Hexagonal AuCoSe2 from first principles

AuCoSe2 was derived from AuCoS2 (P63/mmc) by replacing S by Se.

How was it computed?
We optimised the atoms and lattice with plane-wave r2SCAN in our DFT code, keeping the symmetry. For comparison we relaxed it with PBEsol (our DFT code), BLYP+U (VASP; U = 4 eV on Co d) and the machine-learned potential PET-MAD-S 1.6.

Computing times, on virtual CPUs of a shared AMD EPYC server
Method | k-points | One run
r2SCAN (our DFT code) | 14×14×3 | 66 s on 1 CPU
PBEsol (our DFT code) | 14×14×3 | 45 s on 1 CPU
BLYP+U (VASP) | 14×14×3 | not given
r2SCAN+rVV10 (VASP) | 14×14×3 | not given
M11-L (VASP) | 14×14×3 | not given
HSE06 (our DFT code) | 13×13×3 | 28 s on 16 CPUs
PET-MAD-S 1.6 | n/a | under 1 s on 1 CPU
PBEsol+DMFT (w2dynamics) | 12×12×2 | not given
One run is the wall time to compute the 8-atom cell from scratch, at fixed geometry with those k-points, plus any analysis of its bands, orbitals and charges, which differs between methods. DMFT's k-points and times are for primitive cells, which can have fewer atoms, and one run covers its bands and all the iterations of its loop.

The properties listed below are for a state with no moment on Co. The density of states is a broadened average over interpolated bands, and can be 20% or more from the value at the Fermi level itself.

What does the calculation predict?
Property | r2SCAN | PBEsol | BLYP+U | PET-MAD-S 1.6
Formation energy (eV/atom) | −0.267 | −0.210 | n/a | n/a
Volume per atom (Å³) | 19.71 | 18.99 | 21.98 | 19.37
Bulk modulus (GPa) | n/a | 99 | n/a | 91
Density of states at E_F (states/eV per atom) | 0.09 | 0.31 | 0.09 | n/a
Shear modulus (GPa) | n/a | 28 | n/a | 33
Debye temperature from elasticity (K) | n/a | 220 | n/a | 239
Highest phonon at Γ (cm⁻¹) | 322 | 318 | n/a | 315

It has no band gap in r2SCAN, and the states at the Fermi level are mainly Co d and Se p. M11-L typically makes a semiconductor's gap 0.6 eV too narrow. M11-L in the program VASP disagrees on the band gap, giving 0.77 eV. Dynamical mean-field theory (PBEsol+DMFT in w2dynamics; U = 8.1 eV and J = 0.88 eV on Co d; a static U of 3 eV on Se p) describes the paramagnet at 600 K. Such results depend on U and J, and some true Mott insulators stay metals. The paramagnet is a Fermi liquid. It has a mass enhancement of 1.2 and no large unscreened d moment.

What is known of its stability?
At 0 K, r2SCAN finds no imaginary vibration at the zone centre.

Where are the atoms?
The crystal is hexagonal, P63/mmc (No. 194), with a = 3.537 Å, c = 14.555 Å. Its sites are Se 4f (1/3, 2/3, 0.0829); Co 2a (0, 0, 0); Au 2c (1/3, 2/3, 1/4).